Ni2PdIn (P4/mmm)

Ni2PdIn was built from Ni2AuIn (P4/mmm) by replacing Au by Pd.

We optimised the atoms and lattice with plane-wave r2SCAN in our DFT code, keeping the symmetry. We then ran LDA+SOC (VASP) on the result. For comparison we relaxed it with the hybrid HSE06 (our DFT code) and PBEsol (our DFT code).

Computing times, on virtual CPUs of a shared AMD EPYC server
Method | k-points | One run
r2SCAN (our DFT code) | 9×9×10 | 52 s on 1 CPU
PBEsol (our DFT code) | 9×9×10 | 39 s on 1 CPU
LDA+SOC (VASP) | 9×9×10 | not given
SCAN (VASP) | 9×9×10 | not given
OFR2 (VASP) | 9×9×10 | not given
HSE12s (our DFT code) | 7×7×8 | 55 s on 4 CPUs
HSE06 (our DFT code) | 7×7×8 | 51 s on 4 CPUs
One run is the wall time to compute the 4-atom cell from scratch, at fixed geometry with those k-points, plus any analysis of its bands, orbitals and charges, which differs between methods.

r2SCAN tends to overstate a metal's moments. The Fermi velocity is from interpolated bands, which at times puts it 10 to 20% too low. HSE06 tends to make a metal's bands too wide and its moments too large, so a GGA is often nearer to measurement. The density of states is a broadened average over interpolated bands, and can be 20% or more from the value at the Fermi level itself. The spins were started parallel, and another order may lie lower.

Formation energy (eV/atom): r2SCAN gives −0.157, PBEsol gives −0.168
Spin moment per atom (μB): r2SCAN gives 0.21, HSE06 gives 0.39, PBEsol gives 0.16, LDA+SOC gives 0.12
Volume per atom (Å³): r2SCAN gives 13.84, PBEsol gives 13.61
Bulk modulus (GPa): PBEsol gives 174
Density of states at E_F (states/eV per atom): r2SCAN gives 0.72, HSE06 gives 0.38, PBEsol gives 1.00, LDA+SOC gives 1.15
Shear modulus (GPa): PBEsol gives 65
Debye temperature from elasticity (K): PBEsol gives 351
Highest phonon at Γ (cm⁻¹): r2SCAN gives 239, PBEsol gives 243
Mean Fermi velocity (10⁵ m/s): r2SCAN gives 3.1, PBEsol gives 2.5

It has no band gap in r2SCAN, and the states at the Fermi level are mainly Ni d. It has none in HSE12s or HSE06 either.

At 0 K, r2SCAN finds no imaginary vibration at the zone centre.

The crystal is tetragonal (P4/mmm). Its primitive cell in fractional coordinates:
a, b, c = 3.835, 3.835, 3.764 Å; α, β, γ = 90°, 90°, 90°
Ni 0 0.5 0.5
Ni 0.5 0 0.5
In 0.5 0.5 0
Pd 0 0 0